Relaxed structures: In4Ga3P7

One point defect at a time was put into In4Ga3P7: Ga vacancy (site 2 of 3); In vacancy (site 1 of 4). The perfect cell has 42 atoms. Its lattice was held, and the atoms relaxed.

In4Ga3P7 (Cm), relaxed in r2SCAN:
{"group": "Cm", "cell": {"a": 6.993, "b": 4.037, "c": 23.3, "beta": 95.71}, "sites": [["Ga", "2a", 0.0699, 0.5, 0.7098], ["Ga", "2a", 0.1422, 0, 0.4265], ["Ga", "2a", 0.4312, 0, 0.2933], ["In", "2a", 0.0005, 0, 0.0016], ["In", "2a", 0.2173, 0.5, 0.1517], ["In", "2a", 0.2837, 0, 0.8515], ["In", "2a", 0.356, 0.5, 0.5683], ["P", "2a", 0.0371, 0, 0.1112], ["P", "2a", 0.1037, 0.5, 0.8113], ["P", "2a", 0.176, 0, 0.528], ["P", "2a", 0.2541, 0.5, 0.2619], ["P", "2a", 0.3204, 0, 0.9611], ["P", "2a", 0.3928, 0.5, 0.6785], ["P", "2a", 0.4651, 0, 0.3953]]}

In4Ga3P7 (Cm), relaxed in PBEsol:
{"group": "Cm", "cell": {"a": 6.968, "b": 4.023, "c": 23.196, "beta": 95.73}, "sites": [["Ga", "2a", 0.0689, 0.5, 0.707], ["Ga", "2a", 0.3579, 0.5, 0.5736], ["Ga", "2a", 0.4301, 0, 0.2904], ["In", "2a", 0.1439, 0, 0.4316], ["In", "2a", 0.2162, 0.5, 0.1484], ["In", "2a", 0.2828, 0, 0.8483], ["In", "2a", 0.4995, 0.5, 0.9984], ["P", "2a", 0.0349, 0.5, 0.6047], ["P", "2a", 0.1071, 0, 0.3214], ["P", "2a", 0.1796, 0.5, 0.0388], ["P", "2a", 0.246, 0, 0.7381], ["P", "2a", 0.324, 0.5, 0.4719], ["P", "2a", 0.3962, 0, 0.1886], ["P", "2a", 0.4629, 0.5, 0.8888]]}

A neutral Ga vacancy (site 2 of 3) in In4Ga3P7 (Cm), 42-atom cell, relaxed in r2SCAN:
41
Lattice="6.0561 3.4966 0.0011 0.0001 6.993 -0.0011 -2.0125 1.1619 23.1836" pbc="T T T"
P 0 4.662 0.911
P 4.037 4.662 0.898
P 2.019 8.159 0.897
In 0.001 4.661 3.475
In 4.039 4.661 3.456
In 2.02 8.158 3.455
P 0.001 2.323 4.411
P 2.026 5.83 4.411
P 4.032 9.327 4.411
Ga 0.002 2.329 6.788
Ga 2.022 5.827 6.788
Ga 4.039 9.323 6.788
P 2.004 3.505 7.522
P 0.003 6.972 7.521
P 4.056 7.001 7.522
In 1.905 3.562 10.117
In 0.003 6.857 10.115
In 4.157 7.059 10.116
P 4.04 4.66 10.912
P 2.022 8.157 10.911
P 0.003 4.661 11.423
Ga 4.041 4.66 13.265
Ga 2.023 8.157 13.264
P 0.003 2.29 13.915
P 2.056 5.845 13.915
P 4.008 9.341 13.915
Ga 0.004 2.352 16.267
Ga 2.003 5.814 16.267
Ga 4.062 9.31 16.268
P 2.021 3.495 17.037
P 0.004 6.989 17.037
P 4.043 6.992 17.038
In 2.024 3.493 19.605
In 0.005 6.991 19.604
In 4.041 6.989 19.605
P 0.004 4.659 20.57
P 4.042 4.658 20.572
P 2.024 8.156 20.571
In 0.004 4.66 23.127
In 4.044 4.655 23.129
In 2.028 8.157 23.127

A neutral Ga vacancy (site 2 of 3) in In4Ga3P7 (Cm), 42-atom cell, relaxed in PBEsol:
41
Lattice="6.0349 3.4842 0.0004 0 6.9685 -0.0004 -2.0091 1.16 23.0793" pbc="T T T"
P 0.001 4.645 0.909
P 4.022 4.645 0.888
P 2.011 8.132 0.888
In 4.024 4.645 3.442
In 2.013 8.13 3.441
In 0.001 4.645 3.473
P 0.001 2.311 4.409
P 2.023 5.812 4.409
P 4.015 9.296 4.409
Ga 0.002 2.318 6.789
Ga 2.017 5.808 6.789
Ga 4.023 9.291 6.789
P 1.989 3.497 7.528
P 0.003 6.938 7.529
P 4.051 6.981 7.53
In 1.838 3.585 10.121
In 0.004 6.763 10.121
In 4.203 7.068 10.122
P 4.026 4.643 10.851
P 2.015 8.128 10.851
P 0.004 4.643 11.677
Ga 4.023 4.644 13.199
Ga 2.013 8.13 13.199
P 0 2.348 13.782
P 1.99 5.795 13.782
P 4.047 9.278 13.785
Ga 0 2.357 16.147
Ga 1.982 5.79 16.147
Ga 4.052 9.274 16.149
P 2.017 3.481 16.918
P 0 6.976 16.918
P 4.016 6.964 16.918
In 2.015 3.482 19.481
In 0.001 6.973 19.48
In 4.02 6.965 19.481
P -0.001 4.646 20.449
P 4.024 4.644 20.459
P 2.013 8.13 20.459
In -0.002 4.647 23.002
In 4.026 4.639 23.01
In 2.018 8.131 23.01

A neutral In vacancy (site 1 of 4) in In4Ga3P7 (Cm), 42-atom cell, relaxed in r2SCAN:
41
Lattice="6.0561 3.4966 0.0011 0.0001 6.993 -0.0011 -2.0125 1.1619 23.1836" pbc="T T T"
In 0.004 6.996 0.044
In 4.037 6.988 0.045
P 2.023 1.463 0.787
P 0.251 4.517 0.784
P 3.782 4.509 0.787
In 0.023 4.649 3.317
In 4.031 4.65 3.314
In 2.026 8.17 3.313
P 0 2.322 4.31
P 2.027 5.833 4.31
P 4.052 9.316 4.31
Ga 0 2.323 6.669
Ga 2.025 5.831 6.669
Ga 4.052 9.316 6.669
P 2.025 3.493 7.409
P 0.006 6.989 7.424
P 4.044 6.99 7.425
In 2.022 3.495 9.979
In 0.003 6.991 9.989
In 4.041 6.991 9.99
P 0.005 4.659 10.944
P 4.038 4.659 10.942
P 2.022 8.159 10.941
Ga 0.003 4.66 13.315
Ga 4.038 4.661 13.311
Ga 2.02 8.159 13.31
P 0.001 2.328 14.047
P 2.022 5.828 14.047
P 4.036 9.325 14.047
Ga 0 2.332 16.437
Ga 2.018 5.827 16.437
Ga 4.038 9.324 16.438
P 2.013 3.5 17.168
P 0 6.987 17.163
P 4.042 6.996 17.164
In 1.946 3.538 19.77
In 0 6.907 19.762
In 4.112 7.037 19.763
P 4.039 4.664 20.645
P 2.018 8.156 20.644
P -0.002 4.663 20.889

A neutral In vacancy (site 1 of 4) in In4Ga3P7 (Cm), 42-atom cell, relaxed in PBEsol:
41
Lattice="6.0349 3.4842 0.0004 0 6.9685 -0.0004 -2.0091 1.16 23.0793" pbc="T T T"
In 0.003 6.971 0.062
In 4.022 6.965 0.063
P 2.015 1.532 0.733
P 0.313 4.465 0.732
P 3.704 4.457 0.733
In 0.026 4.631 3.26
In 4.008 4.631 3.255
In 2.016 8.151 3.255
P -0.009 2.312 4.258
P 2.017 5.82 4.258
P 4.04 9.282 4.258
Ga -0.004 2.316 6.619
Ga 2.016 5.814 6.619
Ga 4.036 9.284 6.619
P 2.015 3.482 7.354
P 0.004 6.966 7.376
P 4.027 6.966 7.376
In 2.012 3.484 9.919
In 0.001 6.967 9.936
In 4.026 6.968 9.936
P 0.004 4.644 10.894
P 4.022 4.643 10.888
P 2.013 8.132 10.888
Ga 0.002 4.645 13.267
Ga 4.023 4.645 13.259
Ga 2.012 8.131 13.258
P 0 2.319 13.997
P 2.015 5.809 13.997
P 4.02 9.293 13.997
Ga -0.001 2.322 16.388
Ga 2.012 5.808 16.388
Ga 4.022 9.292 16.389
P 2.002 3.49 17.12
P -0.001 6.959 17.118
P 4.031 6.974 17.118
In 1.915 3.54 19.714
In -0.002 6.857 19.709
In 4.118 7.026 19.71
P 4.023 4.648 20.566
P 2.009 8.129 20.566
P -0.003 4.647 20.925
